Relaxed structures: InGaS2Se

In InGaS2Se, one S atom in 12 (next to 1 Ga and 2 In) was replaced by As or Br. All runs used one cell of 30 atoms, in which the atoms and the lattice relaxed.

InGaS2Se (Cm), relaxed in PBEsol:
{"group": "Cm", "cell": {"a": 12.913, "b": 3.789, "c": 5.478, "beta": 115.01}, "sites": [["Ga", "2a", 0.3398, 0.5, 0.8469], ["In", "2a", 0.1616, 0, 0.1648], ["S", "2a", 0.1652, 0.5, 0.8708], ["S", "2a", 0.3423, 0, 0.5937], ["Se", "2a", 0.4911, 0.5, 0.2739]]}

As substituting for S (next to 1 Ga and 2 In) in InGaS2Se (Cm), 1 in 12, relaxed in r2SCAN:
30
Lattice="-4.1147 -5.6809 -5.1018 4.1147 -5.6809 5.1018 -4.911 0 10.1945" pbc="T T T"
Ga -1.743 -7.569 -0.82
Ga -1.852 -3.787 -0.8
S -4.038 -7.599 -0.555
In -4.811 -5.587 0.788
Se -0.736 -7.549 1.301
Se -0.756 -3.787 1.3
S -3.617 -9.468 3.114
S -3.627 -5.691 3.066
S -3.627 -1.884 3.066
As -0.128 -9.468 4.169
Ga 2.372 -5.686 4.282
Ga -4.18 -3.787 4.302
Ga -4.2 -7.556 4.355
S -6.514 -7.577 4.514
S 0.077 -5.656 4.547
S -6.497 -3.787 4.533
In -0.696 -7.669 5.889
In -7.262 -5.687 5.963
In -0.68 -3.787 5.978
Se 3.379 -5.707 6.403
Se -3.184 -3.787 6.433
Se -3.197 -7.481 6.467
Se -3.197 -0.094 6.467
S -6.037 -9.468 8.138
S -6.006 -5.698 8.137
S -6.006 -1.877 8.137
Ga -0.085 -5.7 9.457
S -2.399 -5.678 9.616
In -3.183 -3.787 11.047
In -3.147 -7.568 11.065

As substituting for S (next to 1 Ga and 2 In) in InGaS2Se (Cm), 1 in 12, relaxed in PBEsol:
30
Lattice="-4.0626 -5.6197 -5.0274 4.0626 -5.6197 5.0274 -4.8384 0 10.0375" pbc="T T T"
Ga -1.717 -7.488 -0.796
Ga -1.841 -3.746 -0.794
In -4.754 -5.515 0.769
Se -0.742 -7.454 1.347
Se -0.783 -3.746 1.333
S -3.515 -5.63 3.002
S -3.515 -1.863 3.002
S -3.501 -9.366 3.06
As -0.174 -9.366 4.015
Ga 2.346 -5.625 4.231
Ga -4.123 -3.746 4.235
Ga -4.144 -7.473 4.294
S 0.049 -5.596 4.421
S -6.442 -3.746 4.398
S 0.049 -1.897 4.421
In -0.692 -7.597 5.796
In -7.153 -5.625 5.876
In -0.672 -3.746 5.892
Se -3.174 -7.378 6.423
Se 3.321 -5.659 6.375
Se -3.166 -3.746 6.388
Se -3.174 -0.115 6.423
S -5.88 -9.366 8.01
S -5.852 -5.632 8.01
S -5.852 -1.861 8.01
Ga -0.081 -5.64 9.321
S -2.395 -5.613 9.415
S -2.395 -1.88 9.415
In -3.09 -7.487 10.904
In -3.143 -3.746 10.894

As substituting for S (next to 1 Ga and 2 In) in InGaS2Se (Cm), 1 in 12, relaxed in HSE06:
30
Lattice="-4.1355 -5.6936 -5.1207 4.1355 -5.6936 5.1207 -4.9523 0 10.2456" pbc="T T T"
Ga -1.746 -7.587 -0.818
Ga -1.867 -3.796 -0.803
S -4.043 -7.615 -0.521
In -4.844 -5.599 0.785
Se -0.717 -7.57 1.296
Se -0.749 -3.796 1.288
S -3.674 -9.489 3.136
S -3.692 -5.701 3.076
As -0.134 -9.489 4.189
Ga 2.39 -5.698 4.303
Ga -4.214 -3.796 4.32
Ga -4.238 -7.569 4.375
S -6.552 -7.595 4.572
S 0.093 -5.67 4.6
S -6.529 -3.796 4.594
In -0.709 -7.686 5.906
In -7.311 -5.7 5.999
In -0.679 -3.796 6.002
Se 3.418 -5.715 6.416
Se -3.184 -3.796 6.441
Se -3.204 -7.468 6.475
Se -3.204 -0.123 6.475
S -6.116 -9.489 8.178
S 0.444 -7.584 8.197
S -6.078 -5.711 8.18
S -6.078 -1.88 8.18
Ga -0.102 -5.716 9.496
S -2.417 -5.691 9.693
In -3.175 -7.585 11.119
In -3.22 -3.796 11.097

Br substituting for S (next to 1 Ga and 2 In) in InGaS2Se (Cm), 1 in 12, relaxed in r2SCAN:
30
Lattice="-4.188 -5.8531 -5.083 4.188 -5.8531 5.083 -4.8304 0 10.0219" pbc="T T T"
Ga -1.392 -3.902 -0.971
Ga -1.732 -7.806 -0.81
S -4.067 -7.797 -0.619
Br -4.065 -3.902 -0.573
In -4.993 -6.046 0.909
Se -0.743 -7.789 1.303
Se -0.708 -3.902 1.252
S -3.599 -9.755 2.975
S -3.6 -5.866 2.99
S -3.6 -1.938 2.99
Ga -4.178 -7.815 4.21
Ga -4.153 -3.902 4.228
Ga 2.456 -5.851 4.273
S -6.492 -7.823 4.36
S -6.465 -3.902 4.389
S 0.121 -5.86 4.464
In -7.293 -5.867 5.726
In -0.642 -3.902 5.839
In -0.805 -7.612 5.992
Se -3.127 -3.902 6.324
Se -3.271 -7.852 6.362
Se 3.445 -5.868 6.386
S -6.003 -5.919 7.906
S -6.02 -9.755 7.996
Ga 0.01 -5.842 9.293
S -2.304 -5.835 9.443
In -3.105 -7.79 10.809
In -3.042 -3.902 10.88
Se 0.917 -5.805 11.445
S -1.815 -7.738 12.989

Br substituting for S (next to 1 Ga and 2 In) in InGaS2Se (Cm), 1 in 12, relaxed in PBEsol:
30
Lattice="-4.1326 -5.7897 -5.0137 4.1326 -5.7897 5.0137 -4.753 0 9.8743" pbc="T T T"
Ga -1.407 -3.86 -0.931
Ga -1.713 -7.72 -0.8
Br -4.031 -3.86 -0.637
In -4.928 -5.982 0.898
Se -0.759 -7.701 1.334
Se -0.723 -3.86 1.301
S -3.48 -9.649 2.927
S -3.482 -5.804 2.94
S -3.482 -1.916 2.94
Ga -4.119 -7.729 4.157
Ga 2.42 -5.789 4.214
Ga -4.084 -3.86 4.174
S 0.088 -5.795 4.332
S -6.397 -3.86 4.265
S 0.088 -1.925 4.332
In -7.185 -5.805 5.644
In -0.618 -3.86 5.759
In -0.795 -7.527 5.912
Se -3.257 -7.773 6.331
Se 3.373 -5.809 6.348
Se -3.091 -3.86 6.29
S -5.834 -5.856 7.774
S -5.834 -1.863 7.774
S -5.854 -9.649 7.863
S -2.3 -5.771 9.243
Ga 0.013 -5.781 9.171
S -2.3 -1.949 9.243
In -3.052 -7.704 10.658
In -2.992 -3.86 10.721
Se 0.876 -5.736 11.345

Br substituting for S (next to 1 Ga and 2 In) in InGaS2Se (Cm), 1 in 12, relaxed in HSE06:
30
Lattice="-4.2135 -5.8711 -5.1262 4.2135 -5.8711 5.1262 -4.8664 0 10.1125" pbc="T T T"
Ga -1.338 -3.914 -1.007
Ga -1.738 -7.831 -0.816
S -4.083 -7.822 -0.572
Br -4.074 -3.914 -0.522
In -5.019 -6.058 0.911
Se -0.682 -3.914 1.228
Se -0.729 -7.811 1.292
S -3.674 -5.883 3.013
Ga -4.21 -7.84 4.244
Ga 2.475 -5.868 4.31
Ga -4.199 -3.914 4.264
S -6.522 -7.849 4.436
S -6.509 -3.914 4.46
S 0.131 -5.877 4.554
In -7.341 -5.887 5.777
In -0.66 -3.914 5.893
In -0.805 -7.641 6.037
Se -3.267 -7.875 6.386
Se 3.485 -5.888 6.419
Se -3.146 -3.914 6.35
S -6.092 -5.946 7.974
S -6.106 -9.785 8.073
S 0.54 -7.816 8.14
S 0.545 -3.914 8.124
Ga 0.003 -5.859 9.37
S -2.309 -5.85 9.562
In -3.128 -7.812 10.903
In -3.051 -3.914 10.982
Se 0.946 -5.824 11.512
S -1.878 -7.754 13.1
